Relaxed structures: ZrMoS4

In strained ZrMoS4, one S atom in 16 (next to 3 Zr) was replaced by P, Cl or I. All runs used one cell of 24 atoms, in which the atoms and the lattice normal to the strained plane relaxed.

ZrMoS4 (P-6m2), under -1.6% of biaxial strain in the (0001) plane, relaxed in PBE+D3(BJ):
{"group": "P-6m2", "cell": {"a": 3.284, "c": 12.093}, "sites": [["Mo", "1e", "2/3", "1/3", 0], ["S", "2h", "1/3", "2/3", 0.1257], ["S", "2i", "2/3", "1/3", 0.3637], ["Zr", "1d", "1/3", "2/3", 0.5]]}

ZrMoS4 (P-6m2), under -1.6% of biaxial strain in the (0001) plane, relaxed in r2SCAN+D3(BJ)-ATM:
{"group": "P-6m2", "cell": {"a": 3.284, "c": 12.514}, "sites": [["Mo", "1e", "2/3", "1/3", 0], ["S", "2h", "1/3", "2/3", 0.1213], ["S", "2i", "2/3", "1/3", 0.3687], ["Zr", "1d", "1/3", "2/3", 0.5]]}

P substituting for S (next to 3 Zr) in ZrMoS4 (P-6m2), under -1.6% of biaxial strain in the (0001) plane, 1 in 16, relaxed in PBE+D3(BJ):
{"group": "P3m1", "cell": {"a": 6.568, "c": 12.075}, "sites": [["Mo", "1a", 0, 0, 0.0001], ["Mo", "3d", 0.5, 0, 0.0006], ["P", "1a", 0, 0, 0.3581], ["S", "1a", 0, 0, 0.6417], ["S", "1b", "1/3", "2/3", 0.1264], ["S", "1b", "1/3", "2/3", 0.8749], ["S", "3d", 0.0071, 0.5035, 0.636], ["S", "3d", 0.3319, 0.166, 0.1264], ["S", "3d", 0.3336, 0.1668, 0.8745], ["S", "3d", 0.5031, 0.0062, 0.3614], ["Zr", "1b", "1/3", "2/3", 0.4866], ["Zr", "3d", 0.3324, 0.1662, 0.5051]]}

P substituting for S (next to 3 Zr) in ZrMoS4 (P-6m2), under -1.6% of biaxial strain in the (0001) plane, 1 in 16, relaxed in r2SCAN+D3(BJ)-ATM:
{"group": "P3m1", "cell": {"a": 6.568, "c": 12.495}, "sites": [["Mo", "1a", 0, 0, 0.9999], ["Mo", "3d", 0.5, 0, 0.0003], ["P", "1a", 0, 0, 0.3643], ["S", "1a", 0, 0, 0.6377], ["S", "1b", "1/3", "2/3", 0.1217], ["S", "1b", "1/3", "2/3", 0.879], ["S", "3d", 0.0081, 0.5041, 0.6312], ["S", "3d", 0.3326, 0.1663, 0.1216], ["S", "3d", 0.3335, 0.1668, 0.8787], ["S", "3d", 0.5035, 0.0069, 0.3664], ["Zr", "1b", "1/3", "2/3", 0.4856], ["Zr", "3d", 0.3321, 0.166, 0.5058]]}

Cl substituting for S (next to 3 Zr) in ZrMoS4 (P-6m2), under -1.6% of biaxial strain in the (0001) plane, 1 in 16, relaxed in PBE+D3(BJ):
{"group": "P3m1", "cell": {"a": 6.568, "c": 12.165}, "sites": [["Cl", "1a", 0, 0, 0.3601], ["Mo", "1a", 0, 0, 0.9993], ["Mo", "3d", 0.0002, 0.5001, 0.9988], ["S", "1a", 0, 0, 0.6348], ["S", "1b", "1/3", "2/3", 0.1241], ["S", "1b", "1/3", "2/3", 0.8737], ["S", "3d", 0.0011, 0.5005, 0.6373], ["S", "3d", 0.3326, 0.1663, 0.8739], ["S", "3d", 0.3341, 0.1671, 0.124], ["S", "3d", 0.5018, 0.0037, 0.3654], ["Zr", "1b", "1/3", "2/3", 0.4969], ["Zr", "3d", 0.338, 0.169, 0.5045]]}

Cl substituting for S (next to 3 Zr) in ZrMoS4 (P-6m2), under -1.6% of biaxial strain in the (0001) plane, 1 in 16, relaxed in r2SCAN+D3(BJ)-ATM:
{"group": "P3m1", "cell": {"a": 6.568, "c": 12.557}, "sites": [["Cl", "1a", 0, 0, 0.3636], ["Mo", "1a", 0, 0, 0.9993], ["Mo", "3d", 0.0001, 0.5001, 0.9991], ["S", "1a", 0, 0, 0.6289], ["S", "1b", "1/3", "2/3", 0.1203], ["S", "1b", "1/3", "2/3", 0.8782], ["S", "3d", 0.3329, 0.1665, 0.8782], ["S", "3d", 0.3337, 0.1668, 0.1201], ["S", "3d", 0.5001, 0.0002, 0.6326], ["S", "3d", 0.5011, 0.0022, 0.37], ["Zr", "1b", "1/3", "2/3", 0.4988], ["Zr", "3d", 0.3385, 0.1692, 0.5036]]}

I substituting for S (next to 3 Zr) in ZrMoS4 (P-6m2), under -1.6% of biaxial strain in the (0001) plane, 1 in 16, relaxed in PBE+D3(BJ):
{"group": "P3m1", "cell": {"a": 6.568, "c": 12.524}, "sites": [["I", "1a", 0, 0, 0.3382], ["Mo", "1a", 0, 0, 0.9938], ["Mo", "3d", 0.0005, 0.5003, 0.9928], ["S", "1a", 0, 0, 0.639], ["S", "1b", "1/3", "2/3", 0.1154], ["S", "1b", "1/3", "2/3", 0.8713], ["S", "3d", 0.0015, 0.5007, 0.6419], ["S", "3d", 0.3323, 0.1662, 0.8716], ["S", "3d", 0.3358, 0.1679, 0.1144], ["S", "3d", 0.5013, 0.0027, 0.3782], ["Zr", "1b", "1/3", "2/3", 0.5054], ["Zr", "3d", 0.3377, 0.1689, 0.5134]]}

I substituting for S (next to 3 Zr) in ZrMoS4 (P-6m2), under -1.6% of biaxial strain in the (0001) plane, 1 in 16, relaxed in r2SCAN+D3(BJ)-ATM:
{"group": "P3m1", "cell": {"a": 6.568, "c": 12.977}, "sites": [["I", "1a", 0, 0, 0.3412], ["Mo", "1a", 0, 0, 0.9928], ["Mo", "3d", 0.0004, 0.5002, 0.9921], ["S", "1a", 0, 0, 0.6333], ["S", "1b", "1/3", "2/3", 0.1098], ["S", "1b", "1/3", "2/3", 0.875], ["S", "3d", 0.0004, 0.5002, 0.385], ["S", "3d", 0.3326, 0.1663, 0.8752], ["S", "3d", 0.335, 0.1675, 0.1092], ["S", "3d", 0.5008, 0.0016, 0.6382], ["Zr", "1b", "1/3", "2/3", 0.5107], ["Zr", "3d", 0.3378, 0.1689, 0.5127]]}
